Relaxed structures: Pb2FeNbO6

Biaxial strain was applied to Pb2FeNbO6 in the (100) plane. Positive strain is tensile. Indices refer to the conventional cell of the ordered crystal (P4/mmm). The atoms and the rest of the lattice relaxed, so that the only stress is the imposed one.

Pb2FeNbO6 (P4/mmm), -1.5% biaxial strain in the (100) plane, spin-polarized, relaxed in PBEsol (VASP):
{"group": "Pmmm", "cell": {"a": 3.895, "b": 3.996, "c": 7.788}, "sites": [["Fe", "1c", 0, 0, 0.5], ["Nb", "1a", 0, 0, 0], ["O", "1b", 0.5, 0, 0], ["O", "1d", 0.5, 0, 0.5], ["O", "1e", 0, 0.5, 0], ["O", "1g", 0, 0.5, 0.5], ["O", "2q", 0, 0, 0.2517], ["Pb", "2t", 0.5, 0.5, 0.2811]]}

Pb2FeNbO6 (P4/mmm), -0.75% biaxial strain in the (100) plane, spin-polarized, relaxed in PBEsol (VASP):
{"group": "Pmmm", "cell": {"a": 3.924, "b": 3.975, "c": 7.848}, "sites": [["Fe", "1c", 0, 0, 0.5], ["Nb", "1a", 0, 0, 0], ["O", "1b", 0.5, 0, 0], ["O", "1d", 0.5, 0, 0.5], ["O", "1e", 0, 0.5, 0], ["O", "1g", 0, 0.5, 0.5], ["O", "2q", 0, 0, 0.2506], ["Pb", "2t", 0.5, 0.5, 0.2815]]}

Pb2FeNbO6 (P4/mmm), +0.75% biaxial strain in the (100) plane, spin-polarized, relaxed in PBEsol (VASP):
{"group": "Pmmm", "cell": {"a": 3.936, "b": 3.983, "c": 7.966}, "sites": [["Fe", "1f", 0.5, 0.5, 0], ["Nb", "1h", 0.5, 0.5, 0.5], ["O", "1b", 0.5, 0, 0], ["O", "1d", 0.5, 0, 0.5], ["O", "1e", 0, 0.5, 0], ["O", "1g", 0, 0.5, 0.5], ["O", "2t", 0.5, 0.5, 0.252], ["Pb", "2q", 0, 0, 0.2182]]}

Pb2FeNbO6 (P4/mmm), +1.5% biaxial strain in the (100) plane, spin-polarized, relaxed in PBEsol (VASP) (doubtful):
{"group": "Pmmm", "cell": {"a": 3.918, "b": 4.013, "c": 8.025}, "sites": [["Fe", "1f", 0.5, 0.5, 0], ["Nb", "1h", 0.5, 0.5, 0.5], ["O", "1b", 0.5, 0, 0], ["O", "1d", 0.5, 0, 0.5], ["O", "1e", 0, 0.5, 0], ["O", "1g", 0, 0.5, 0.5], ["O", "2t", 0.5, 0.5, 0.2534], ["Pb", "2q", 0, 0, 0.2181]]}

Pb2FeNbO6 (P4/mmm), +1.5% biaxial strain in the (100) plane, other dimensions held, spin-polarized, relaxed in PBEsol (VASP):
{"group": "Pmmm", "cell": {"a": 3.954, "b": 4.013, "c": 8.025}, "sites": [["Fe", "1f", 0.5, 0.5, 0], ["Nb", "1h", 0.5, 0.5, 0.5], ["O", "1b", 0.5, 0, 0], ["O", "1d", 0.5, 0, 0.5], ["O", "1e", 0, 0.5, 0], ["O", "1g", 0, 0.5, 0.5], ["O", "2t", 0.5, 0.5, 0.2534], ["Pb", "2q", 0, 0, 0.2178]]}
